Relaxed structures: Hg2CdTe3

In Hg2CdTe3, every Hg atom was replaced by Be, Mg or Pb. Each began in the structure of Hg2CdTe3, and the atoms and the lattice relaxed within its symmetry.

Be2CdTe3 (I4/mmm), unstable to distortion according to a learned potential, relaxed in r2SCAN:
{"group": "I4/mmm", "cell": {"a": 4.03, "c": 17.019}, "sites": [["Be", "4e", 0, 0, 0.3246], ["Cd", "2a", 0, 0, 0], ["Te", "2b", 0, 0, 0.5], ["Te", "4e", 0, 0, 0.1778]]}

Be2CdTe3 (I4/mmm), unstable to distortion according to a learned potential, relaxed in PBEsol:
{"group": "I4/mmm", "cell": {"a": 3.991, "c": 16.54}, "sites": [["Be", "4e", 0, 0, 0.33], ["Cd", "2a", 0, 0, 0], ["Te", "2b", 0, 0, 0.5], ["Te", "4e", 0, 0, 0.1783]]}

Be2CdTe3 (I4/mmm), unstable to distortion according to a learned potential, relaxed in HSE06:
{"group": "I4/mmm", "cell": {"a": 4.021, "c": 16.784}, "sites": [["Be", "4e", 0, 0, 0.3266], ["Cd", "2a", 0, 0, 0], ["Te", "2b", 0, 0, 0.5], ["Te", "4e", 0, 0, 0.1785]]}

Mg2CdTe3 (I4/mmm), relaxed in r2SCAN:
{"group": "I4/mmm", "cell": {"a": 4.24, "c": 18.046}, "sites": [["Cd", "2a", 0, 0, 0], ["Mg", "4e", 0, 0, 0.3334], ["Te", "2b", 0, 0, 0.5], ["Te", "4e", 0, 0, 0.1686]]}

Mg2CdTe3 (I4/mmm), relaxed in PBEsol:
{"group": "I4/mmm", "cell": {"a": 4.198, "c": 17.89}, "sites": [["Cd", "2a", 0, 0, 0], ["Mg", "4e", 0, 0, 0.3335], ["Te", "2b", 0, 0, 0.5], ["Te", "4e", 0, 0, 0.1683]]}

Mg2CdTe3 (I4/mmm), relaxed in HSE06:
{"group": "I4/mmm", "cell": {"a": 4.231, "c": 17.98}, "sites": [["Cd", "2a", 0, 0, 0], ["Mg", "4e", 0, 0, 0.3335], ["Te", "2b", 0, 0, 0.5], ["Te", "4e", 0, 0, 0.1686]]}

Pb2CdTe3 (I4/mmm), unstable to distortion according to a learned potential, relaxed in PBEsol:
{"group": "I4/mmm", "cell": {"a": 4.486, "c": 18.721}, "sites": [["Cd", "2a", 0, 0, 0], ["Pb", "4e", 0, 0, 0.3336], ["Te", "2b", 0, 0, 0.5], ["Te", "4e", 0, 0, 0.158]]}

Pb2CdTe3 (I4/mmm), unstable to distortion according to a learned potential, relaxed in HSE06:
{"group": "I4/mmm", "cell": {"a": 4.547, "c": 18.913}, "sites": [["Cd", "2a", 0, 0, 0], ["Pb", "4e", 0, 0, 0.3351], ["Te", "2b", 0, 0, 0.5], ["Te", "4e", 0, 0, 0.1575]]}

Pb2CdTe3 (I4/mmm), held on the lattice of Hg2CdTe3, relaxed in r2SCAN:
{"group": "I4/mmm", "cell": {"a": 4.277, "c": 18.566}, "sites": [["Cd", "2a", 0, 0, 0], ["Pb", "4e", 0, 0, 0.3319], ["Te", "2b", 0, 0, 0.5], ["Te", "4e", 0, 0, 0.1591]]}

Pb2CdTe3 (I4/mmm), held on the lattice of Hg2CdTe3, relaxed in PBEsol:
{"group": "I4/mmm", "cell": {"a": 4.228, "c": 18.176}, "sites": [["Cd", "2a", 0, 0, 0], ["Pb", "4e", 0, 0, 0.3311], ["Te", "2b", 0, 0, 0.5], ["Te", "4e", 0, 0, 0.159]]}

Pb2CdTe3 (I4/mmm), held on the lattice of Hg2CdTe3, relaxed in HSE06:
{"group": "I4/mmm", "cell": {"a": 4.266, "c": 18.513}, "sites": [["Cd", "2a", 0, 0, 0], ["Pb", "4e", 0, 0, 0.3322], ["Te", "2b", 0, 0, 0.5], ["Te", "4e", 0, 0, 0.1596]]}
